Relaxed structures: Sc2In3GaN6

In Sc2In3GaN6, one N atom in 24 (site 6 of 6) was replaced by O, P or As. All runs used one cell of 48 atoms, in which the atoms and the lattice relaxed.

Sc2In3GaN6 (Cm), relaxed in r2SCAN:
{"group": "Cm", "cell": {"a": 10.137, "b": 4.576, "c": 6.385, "beta": 108.0}, "sites": [["Ga", "2a", 0.1644, 0.5, 0.8331], ["In", "2a", 0.0034, 0, 0.501], ["In", "2a", 0.3349, 0, 0.6677], ["In", "2a", 0.4977, 0.5, 0.9991], ["N", "2a", 0.0067, 0.5, 0.5069], ["N", "2a", 0.008, 0.5, 0.9995], ["N", "2a", 0.1673, 0, 0.8357], ["N", "2a", 0.1724, 0, 0.3285], ["N", "2a", 0.3227, 0.5, 0.6743], ["N", "2a", 0.3262, 0.5, 0.1626], ["Sc", "2a", 0.1683, 0.5, 0.3334], ["Sc", "2a", 0.3281, 0, 0.1583]]}

Sc2In3GaN6 (Cm), relaxed in r2SCAN+rVV10:
{"group": "Cm", "cell": {"a": 10.114, "b": 4.564, "c": 6.369, "beta": 108.02}, "sites": [["Ga", "2a", 0.1646, 0.5, 0.8338], ["In", "2a", 0.0031, 0, 0.501], ["In", "2a", 0.3348, 0, 0.6677], ["In", "2a", 0.4979, 0.5, 0.9993], ["N", "2a", 0.0065, 0.5, 0.5064], ["N", "2a", 0.0079, 0.5, 0.9995], ["N", "2a", 0.1673, 0, 0.8357], ["N", "2a", 0.1723, 0, 0.3285], ["N", "2a", 0.3229, 0.5, 0.674], ["N", "2a", 0.3259, 0.5, 0.1619], ["Sc", "2a", 0.1683, 0.5, 0.3337], ["Sc", "2a", 0.3285, 0, 0.1586]]}

O substituting for N (site 6 of 6) in Sc2In3GaN6 (Cm), 1 in 24, relaxed in r2SCAN:
48
Lattice="2.0032 4.5671 -6.1067 2.0032 -4.5671 -6.1067 -10.1499 0 -0.0449" pbc="T T T"
N -1.026 0 -12.226
Sc -3.073 0 -11.299
N 1.915 0 -11.237
O -5.03 0 -10.266
Sc -0.047 0 -10.174
N -7.078 -2.262 -9.181
In -2.036 -2.276 -9.168
N -2.079 0 -9.242
N -7.078 2.262 -9.181
In -2.036 2.276 -9.168
In 2.979 0 -9.122
N -4.2 -2.264 -8.158
N -4.2 2.264 -8.158
In 0.99 -2.283 -8.14
In -4.052 0 -8.128
N 0.852 0 -8.1
In 0.99 2.283 -8.14
N -6.11 0 -7.165
Ga -6.131 -2.282 -7.142
N -1.043 -2.277 -7.118
Ga -6.131 2.282 -7.142
N -1.043 2.277 -7.118
Ga -1.028 0 -7.049
N -8.073 -2.302 -6.133
In -3.086 -2.283 -6.13
N -3.007 0 -6.105
In 1.982 0 -6.107
N -8.073 2.302 -6.133
In -3.086 2.283 -6.13
N -5.182 -2.283 -5.178
Sc -5.101 0 -5.177
N -5.182 2.283 -5.178
Sc -0.057 -2.298 -5.136
N -0.091 0 -5.137
Sc -0.057 2.298 -5.136
N -1.98 -2.29 -4.109
Sc -7.103 -2.23 -4.107
N -7.055 0 -4.139
Sc -2.032 0 -4.066
Sc -7.103 2.23 -4.107
N -1.98 2.29 -4.109
In -9.127 0 -3.084
N -4.031 0 -3.053
In -6.08 0 -2.059
N -1.132 0 -2.021
N -8.131 0 -1.033
Ga -3.073 0 -1.027
In -0.049 0 -0.044

O substituting for N (site 6 of 6) in Sc2In3GaN6 (Cm), 1 in 24, relaxed in PBEsol:
48
Lattice="1.9957 4.5548 -6.0876 1.9957 -4.5548 -6.0876 -10.117 0 -0.0465" pbc="T T T"
N -1.025 0 -12.18
Sc -3.065 0 -11.26
N 1.897 0 -11.202
O -5.004 0 -10.239
Sc -0.041 0 -10.144
N -7.054 -2.256 -9.164
N -2.066 0 -9.208
N -7.054 2.256 -9.164
In -2.025 -2.271 -9.144
In 2.97 0 -9.096
In -2.025 2.271 -9.144
N -4.197 -2.258 -8.13
In 0.99 -2.277 -8.117
In -4.04 0 -8.102
N 0.845 0 -8.078
N -4.197 2.258 -8.13
In 0.99 2.277 -8.117
Ga -6.118 -2.276 -7.122
N -1.042 -2.271 -7.097
N -6.094 0 -7.141
Ga -6.118 2.276 -7.122
N -1.042 2.271 -7.097
Ga -1.038 0 -7.043
N -8.046 -2.296 -6.11
In -3.083 -2.278 -6.11
N -3.002 0 -6.078
In 1.968 0 -6.087
N -8.046 2.296 -6.11
In -3.083 2.278 -6.11
N -5.17 -2.277 -5.152
Sc -5.082 0 -5.159
N -5.17 2.277 -5.152
Sc -0.057 -2.288 -5.12
N -0.099 0 -5.119
Sc -0.057 2.288 -5.12
N -1.965 -2.283 -4.103
Sc -7.076 -2.222 -4.097
N -7.025 0 -4.131
Sc -2.02 0 -4.056
Sc -7.076 2.222 -4.097
N -1.965 2.283 -4.103
In -9.093 0 -3.079
N -4.016 0 -3.052
In -6.058 0 -2.054
N -1.135 0 -2.016
N -8.106 0 -1.026
Ga -3.068 0 -1.022
In -0.057 0 -0.042

O substituting for N (site 6 of 6) in Sc2In3GaN6 (Cm), 1 in 24, relaxed in r2SCAN+rVV10:
48
Lattice="2.0011 4.5571 -6.0914 2.0011 -4.5571 -6.0914 -10.1276 0 -0.0409" pbc="T T T"
N -1.016 0 -12.193
Sc -3.059 0 -11.263
N 1.917 0 -11.205
O -5.015 0 -10.235
Sc -0.039 0 -10.147
N -7.058 -2.258 -9.152
N -2.068 0 -9.209
N -7.058 2.258 -9.152
In -2.03 -2.272 -9.145
In 2.976 0 -9.101
In -2.03 2.272 -9.145
N -4.188 -2.26 -8.134
In 0.99 -2.278 -8.119
In -4.043 0 -8.104
N 0.852 0 -8.079
N -4.188 2.26 -8.134
In 0.99 2.278 -8.119
Ga -6.116 -2.278 -7.121
N -1.039 -2.274 -7.1
N -6.096 0 -7.144
Ga -6.116 2.278 -7.121
N -1.039 2.274 -7.1
Ga -1.029 0 -7.043
N -8.054 -2.297 -6.112
In -3.076 -2.278 -6.113
N -2.996 0 -6.09
In 1.98 0 -6.092
N -8.054 2.297 -6.112
In -3.076 2.278 -6.113
N -5.168 -2.279 -5.162
Sc -5.086 0 -5.158
N -5.168 2.279 -5.162
Sc -0.052 -2.29 -5.123
N -0.089 0 -5.124
Sc -0.052 2.29 -5.123
N -1.974 -2.284 -4.097
Sc -7.086 -2.226 -4.093
N -7.038 0 -4.125
Sc -2.025 0 -4.056
Sc -7.086 2.226 -4.093
N -1.974 2.284 -4.097
In -9.107 0 -3.074
N -4.023 0 -3.048
In -6.068 0 -2.051
N -1.132 0 -2.013
N -8.114 0 -1.025
Ga -3.067 0 -1.025
In -0.049 0 -0.043

P substituting for N (site 6 of 6) in Sc2In3GaN6 (Cm), 1 in 24, relaxed in r2SCAN:
48
Lattice="2.0193 4.6432 -6.1197 2.0193 -4.6432 -6.1197 -10.2094 0 -0.0376" pbc="T T T"
N -0.987 0 -12.247
Sc -2.976 0 -11.397
N 1.854 0 -11.41
P -5.148 0 -10.238
Sc -0.01 0 -10.204
In -2.048 -2.302 -9.19
In -2.048 2.302 -9.19
N -1.98 0 -9.141
In 2.95 0 -9.051
In 0.982 -2.32 -8.173
N 0.948 0 -8.2
In 0.982 2.32 -8.173
N -4.245 -2.358 -8.091
In -4.041 0 -8.055
N -4.245 2.358 -8.091
Ga -6.186 -2.349 -7.192
Ga -6.186 2.349 -7.192
N -1.048 -2.163 -7.147
N -6.152 0 -7.09
Ga -1.084 0 -7.14
N -1.048 2.163 -7.147
N -8.105 -2.28 -6.2
N -8.105 2.28 -6.2
In -3.09 -2.313 -6.131
N -3.031 0 -6.085
In 1.975 0 -6.135
In -3.09 2.313 -6.131
Sc -0.049 -2.309 -5.157
Sc -5.141 0 -5.221
N -0.09 0 -5.152
Sc -0.049 2.309 -5.157
N -5.148 -2.292 -5.115
N -5.148 2.292 -5.115
N -1.981 -2.318 -4.13
Sc -7.133 -2.149 -4.109
N -7.07 0 -4.137
Sc -2.036 0 -4.089
Sc -7.133 2.149 -4.109
N -1.981 2.318 -4.13
N -9.177 -2.255 -3.072
In -9.2 0 -3.085
N -9.177 2.255 -3.072
N -3.997 0 -2.916
In -6.098 0 -2.049
N -1.17 0 -2.037
N -8.153 0 -1.046
Ga -3.111 0 -1.022
In -0.103 0 -0.127

P substituting for N (site 6 of 6) in Sc2In3GaN6 (Cm), 1 in 24, relaxed in r2SCAN+rVV10:
48
Lattice="2.0156 4.6295 -6.1022 2.0156 -4.6295 -6.1022 -10.1838 0 -0.0353" pbc="T T T"
N -0.977 0 -12.214
Sc -2.969 0 -11.37
N 1.861 0 -11.353
P -5.126 0 -10.2
Sc -0.01 0 -10.174
In -2.045 -2.296 -9.165
In -2.045 2.296 -9.165
N -1.968 0 -9.109
In 2.935 0 -9.039
N 0.93 0 -8.161
N -4.225 -2.35 -8.073
In 0.979 -2.316 -8.148
In 0.979 2.316 -8.148
N -4.225 2.35 -8.073
In -4.028 0 -8.029
Ga -6.167 -2.332 -7.168
Ga -6.167 2.332 -7.168
N -1.043 -2.183 -7.123
N -6.135 0 -7.072
Ga -1.068 0 -7.118
N -1.043 2.183 -7.123
N -8.089 -2.275 -6.174
N -8.089 2.275 -6.174
In -3.078 -2.308 -6.111
N -3.017 0 -6.067
In 1.973 0 -6.114
In -3.078 2.308 -6.111
Sc -5.119 0 -5.194
N -5.137 -2.287 -5.111
Sc -0.047 -2.308 -5.139
N -0.089 0 -5.137
N -5.137 2.287 -5.111
Sc -0.047 2.308 -5.139
N -1.978 -2.313 -4.114
Sc -7.115 -2.144 -4.1
N -7.053 0 -4.125
Sc -2.033 0 -4.077
Sc -7.115 2.144 -4.1
N -1.978 2.313 -4.114
N -9.151 -2.25 -3.057
In -9.175 0 -3.077
N -9.151 2.25 -3.057
N -3.996 0 -2.935
In -6.083 0 -2.046
N -1.174 0 -2.025
N -8.133 0 -1.046
Ga -3.103 0 -1.02
In -0.098 0 -0.121

As substituting for N (site 6 of 6) in Sc2In3GaN6 (Cm), 1 in 24, relaxed in r2SCAN:
48
Lattice="1.9681 4.6373 -6.1985 1.9681 -4.6373 -6.1985 -10.2181 0 -0.1266" pbc="T T T"
N 1.702 0 -11.728
Sc -2.962 0 -11.463
As -5.279 0 -10.493
Sc -0.034 0 -10.395
In -2.085 -2.292 -9.375
N -2.093 0 -9.43
In -2.085 2.292 -9.375
In -7.276 0 -9.119
In 0.942 -2.304 -8.351
N 0.906 0 -8.398
In 0.942 2.304 -8.351
N -4.402 -2.354 -8.2
In -4.129 0 -8.195
N -4.402 2.354 -8.2
N -1.119 -2.109 -7.353
N -1.119 2.109 -7.353
N -6.193 0 -7.164
Ga -1.127 0 -7.203
Ga -6.168 -2.427 -7.006
Ga -6.168 2.427 -7.006
N -8.137 -2.274 -6.453
N -8.137 2.274 -6.453
In -3.106 -2.299 -6.266
In -3.106 2.299 -6.266
N -3.092 0 -6.232
In 1.93 0 -6.171
Sc -0.063 -2.306 -5.269
Sc -5.209 0 -5.303
N -0.166 0 -5.348
Sc -0.063 2.306 -5.269
N -5.184 -2.291 -5.211
N -5.184 2.291 -5.211
N -2.027 -2.314 -4.263
N -2.027 2.314 -4.263
N -7.118 0 -4.23
Sc -2.052 0 -4.211
Sc -7.257 -2.114 -4.04
Sc -7.257 2.114 -4.04
N 0.911 -2.202 -3.32
N 0.911 2.202 -3.32
In -9.241 0 -3.163
N -4.04 0 -3.002
N -1.182 0 -2.155
In -6.134 0 -2.082
N -8.18 0 -1.082
Ga -3.142 0 -1.119
In -0.17 0 -0.185
N -5.03 0 -0.085

As substituting for N (site 6 of 6) in Sc2In3GaN6 (Cm), 1 in 24, relaxed in PBEsol:
48
Lattice="1.9648 4.6228 -6.1718 1.9648 -4.6228 -6.1718 -10.1922 0 -0.1233" pbc="T T T"
N 1.699 0 -11.653
Sc -2.94 0 -11.409
As -5.256 0 -10.461
Sc -0.026 0 -10.342
N -2.07 0 -9.379
In -2.074 -2.293 -9.338
In -2.074 2.293 -9.338
In -7.253 0 -9.086
N 0.898 0 -8.354
In 0.944 -2.302 -8.315
In 0.944 2.302 -8.315
N -4.396 -2.346 -8.161
In -4.115 0 -8.162
N -4.396 2.346 -8.161
N -1.114 -2.114 -7.319
N -1.114 2.114 -7.319
Ga -1.125 0 -7.193
N -6.18 0 -7.131
Ga -6.162 -2.417 -6.983
Ga -6.162 2.417 -6.983
N -8.121 -2.27 -6.41
N -8.121 2.27 -6.41
In -3.101 -2.293 -6.237
N -3.081 0 -6.198
In -3.101 2.293 -6.237
In 1.914 0 -6.142
Sc -5.195 0 -5.28
N -0.175 0 -5.318
N -5.174 -2.285 -5.18
Sc -0.06 -2.304 -5.246
N -5.174 2.285 -5.18
Sc -0.06 2.304 -5.246
N -2.009 -2.308 -4.246
N -7.09 0 -4.219
Sc -2.041 0 -4.205
N -2.009 2.308 -4.246
Sc -7.229 -2.104 -4.017
Sc -7.229 2.104 -4.017
N 0.919 -2.201 -3.303
N 0.919 2.201 -3.303
In -9.213 0 -3.15
N -4.031 0 -2.999
In -6.115 0 -2.075
N -1.191 0 -2.149
N -8.154 0 -1.07
Ga -3.138 0 -1.111
In -0.184 0 -0.189
N -5.013 0 -0.077

As substituting for N (site 6 of 6) in Sc2In3GaN6 (Cm), 1 in 24, relaxed in r2SCAN+rVV10:
48
Lattice="1.974 4.6274 -6.1673 1.974 -4.6274 -6.1673 -10.1962 0 -0.1094" pbc="T T T"
N 1.732 0 -11.634
Sc -2.943 0 -11.404
As -5.241 0 -10.419
Sc -0.019 0 -10.337
In -2.078 -2.293 -9.317
N -2.06 0 -9.337
In -2.078 2.293 -9.317
In -7.263 0 -9.082
In 0.949 -2.305 -8.3
N 0.9 0 -8.328
In 0.949 2.305 -8.3
N -4.364 -2.352 -8.156
N -4.364 2.352 -8.156
In -4.109 0 -8.138
N -1.102 -2.134 -7.302
N -1.102 2.134 -7.302
Ga -1.106 0 -7.198
N -6.174 0 -7.124
Ga -6.148 -2.409 -6.986
Ga -6.148 2.409 -6.986
N -8.11 -2.272 -6.385
N -8.11 2.272 -6.385
In -3.09 -2.296 -6.225
N -3.071 0 -6.19
In -3.09 2.296 -6.225
In 1.933 0 -6.146
Sc -5.18 0 -5.256
N -0.157 0 -5.312
N -5.166 -2.288 -5.182
Sc -0.056 -2.305 -5.241
N -5.166 2.288 -5.182
Sc -0.056 2.305 -5.241
N -2.016 -2.311 -4.229
N -7.098 0 -4.199
Sc -2.044 0 -4.189
N -2.016 2.311 -4.229
Sc -7.236 -2.112 -4.029
Sc -7.236 2.112 -4.029
N 0.92 -2.21 -3.278
N 0.92 2.21 -3.278
In -9.221 0 -3.141
N -4.035 0 -2.999
In -6.118 0 -2.068
N -1.181 0 -2.135
N -8.156 0 -1.071
Ga -3.127 0 -1.104
In -0.159 0 -0.18
N -5.015 0 -0.072
